Tetragonal Ba2CuTeSe6 from first principles

The starting structure is that of Sr2CuTeO6 (I4/m), with Sr replaced by Ba and O replaced by Se.

VASP relaxed the cell in r2SCAN, with PBE PAW potentials (Cu, Se, Te, Ba_sv_GW), a 520 eV cutoff, Gaussian smearing of 0.1 eV. A copy was also relaxed with PBEsol (VASP).

Computing times, on virtual CPUs of a shared Intel Xeon server
Method | k-points | One run
r2SCAN (VASP) | 6×6×6 | 4.5 min on 16 CPUs
PBEsol (VASP) | 6×6×6 | 3.9 min on 4 CPUs
One run is the wall time to compute the 10-atom cell from scratch, at fixed geometry with those k-points, plus any analysis of its bands, orbitals and charges, which differs between methods.

A machine-learned potential finds that this structure, once disturbed, distorts and gains at least 38 meV per atom. The density of states is a broadened average over interpolated bands, and can be 20% or more from the value at the Fermi level itself. The k-mesh alone can make changes of about 3% in the density of states, so its trend here is hardly resolved.

Formation energy (eV/atom): r2SCAN gives −0.956, PBEsol gives −0.839
Volume per atom (Å³): r2SCAN gives 28.74, PBEsol gives 27.58
Density of states at E_F (states/eV per atom): r2SCAN gives 0.23, PBEsol gives 0.24

It has no band gap in r2SCAN.

At 0 K, local-orbital PBEsol in the program CP2K finds it unstable, with imaginary vibration at the zone centre (down to 38i cm⁻¹).

The crystal is tetragonal (I4/m). Its primitive cell in JSON:
{"lattice_angstrom": [[-3.3753, 3.3753, 6.307], [3.3753, -3.3753, 6.307], [3.3753, 3.3753, -6.307]], "species": ["Cu", "Se", "Se", "Se", "Se", "Se", "Se", "Te", "Ba", "Ba"], "fractional": [[0.0, 0.0, 0.0], [0.3375, 0.1072, 0.4448], [0.8928, 0.3375, 0.2303], [0.1072, 0.6625, 0.7697], [0.6625, 0.8928, 0.5552], [0.7226, 0.7226, 0.0], [0.2774, 0.2774, 0.0], [0.5, 0.5, 0.0], [0.75, 0.25, 0.5], [0.25, 0.75, 0.5]]}